Crystal record: CrCu5 (Cmmm)

This crystal was derived from CrNi5 (Cmmm) by replacing Ni by Cu.

How was it computed?
The geometry is from PBEsol (VASP, 500 eV cutoff) under symmetry constraints. Values from the machine-learned potential PET-OMat-S follow a separate relaxation.

Computing times, on virtual CPUs of a shared Intel Xeon server
Method | k-points | One run
PBEsol (VASP) | 11×11×11 | not given
r2SCAN+rVV10 (VASP) | 11×11×11 | not given
PET-OMat-S | n/a | under 1 s on 1 CPU
PBEsol+DMFT (w2dynamics) | 10×10×10 | 3.5 min on 16 CPUs
One run is the wall time to compute the 6-atom cell from scratch, at fixed geometry with those k-points, plus any analysis of its bands, orbitals and charges, which differs between methods. DMFT's k-points and times are for primitive cells, which can have fewer atoms, and one run covers its bands and all the iterations of its loop.

In a related crystal, the magnetocrystalline anisotropy (positive for an easy axis) still moved with levels on about a quarter more k-points along each axis than its usual fine mesh. The anisotropy is the energy with the spins across an axis, as a mean over such directions, less that with them along it. Here that axis is the orthorhombic axis of 10.76 Å. It is the spin-orbit part alone, with no dipolar or shape energy, for a perfectly ordered crystal at 0 K, from the magnetic force theorem on a finer k-mesh than the one listed (in the first method, 19×19×18). In tests on 17 metals, PBEsol gave the measured sign for 16, but came within a factor of two for only 10. Bulk CrCu5 was computed with parallel spins. At its relaxed geometry under PBEsol, one antiparallel start ends within 15 meV per magnetic atom, so the true order is left open.

Where are the atoms?
data_CrCu5
_symmetry_space_group_name_H-M 'Cmmm'
_symmetry_Int_Tables_number 65
_cell_length_a 3.667
_cell_length_b 10.757
_cell_length_c 3.603
_cell_angle_alpha 90
_cell_angle_beta 90
_cell_angle_gamma 90
loop_
_atom_site_label
_atom_site_fract_x
_atom_site_fract_y
_atom_site_fract_z
Cr1 0 0 0
Cu1 0 0.5 0.5
Cu2 0 0.332 0
Cu3 0 0.1691 0.5

What does the calculation predict?
Formation energy (eV/atom): PBEsol gives 0.182, PET-OMat-S gives 0.152
Spin moment per atom (μB): PBEsol gives 0.61
Volume per atom (Å³): PBEsol gives 11.84, PET-OMat-S gives 12.29
Magnetocrystalline anisotropy (positive for an easy axis), in meV/atom: PBEsol gives −0.011

It has no band gap in PBEsol, and the states at the Fermi level are mainly Cr d and Cu d. Dynamical mean-field theory (PBEsol+DMFT in w2dynamics; U = 4.5 eV and J = 0.7 eV on Cr d) describes the paramagnet at 600 K. Such results depend on U and J. The paramagnet is a bad metal, in which d electrons of Cr scatter too strongly to form quasiparticles, so it has no mass enhancement. It has unscreened d moments of up to 4.0 μB.

What is known of its stability?
At 0 K, PET-OMat-S finds no imaginary vibration in a supercell of 48 atoms. In PBEsol it is unstable against its elements.